Crystal record: YSc4Ir5 (P4/mmm)

The starting structure is a calculated one from the Alexandria database (agm003640214).

Our DFT code relaxed the cell in r2SCAN, with our DFT code's soft PAW datasets, plane waves to 500 eV, Gaussian smearing of 0.02 eV. A copy was also relaxed with PBEsol (our DFT code) and the machine-learned potential SevenNet-l3i5.

Computing times, on virtual CPUs of a shared AMD EPYC server
Method | k-points | One run
r2SCAN (our DFT code) | 8×8×2 | 47 s on 1 CPU
r2SCAN (VASP) | 8×8×2 | not given
PBEsol (our DFT code) | 8×8×2 | 31 s on 1 CPU
r2SCAN+rVV10 (our DFT code) | 8×8×2 | 28 s on 1 CPU
HSE06 (our DFT code) | 5×5×1 | 46 s on 1 CPU
SevenNet-l3i5 | n/a | under 1 s on 1 CPU
One run is the wall time to compute the 10-atom cell from scratch, at fixed geometry with those k-points, plus any analysis of its bands, orbitals and charges, which differs between methods. Semilocal runs correct the energies, forces and stresses of HSE06 (our DFT code) for a coarse k-mesh, and a single run's time leaves them out.

The crystal is tetragonal (P4/mmm). Its primitive cell in extended XYZ format, in Å:
10
Lattice="3.1729 0 0 0 3.1729 0 0 0 17.0604" pbc="T T T"
Sc 0 0 3.54
Sc 0 0 13.521
Sc 0 0 6.867
Sc 0 0 10.193
Y 0 0 0
Ir 1.586 1.586 8.53
Ir 1.586 1.586 1.941
Ir 1.586 1.586 15.119
Ir 1.586 1.586 5.228
Ir 1.586 1.586 11.833

Formation energy (eV/atom): r2SCAN gives −1.065, PBEsol gives −0.934, SevenNet-l3i5 gives −0.982
Volume per atom (Å³): r2SCAN gives 17.18, PBEsol gives 16.79, SevenNet-l3i5 gives 17.57
Bulk modulus (GPa): PBEsol gives 174, SevenNet-l3i5 gives 155
Shear modulus (GPa): PBEsol gives 83, SevenNet-l3i5 gives 33
Debye temperature from elasticity (K): PBEsol gives 338, SevenNet-l3i5 gives 218
Highest TO phonon at Γ (cm⁻¹): PBEsol gives 335, SevenNet-l3i5 gives 308

It has no band gap in r2SCAN. It has none in HSE06 either.

At 0 K, PBEsol finds no imaginary vibration at the zone centre.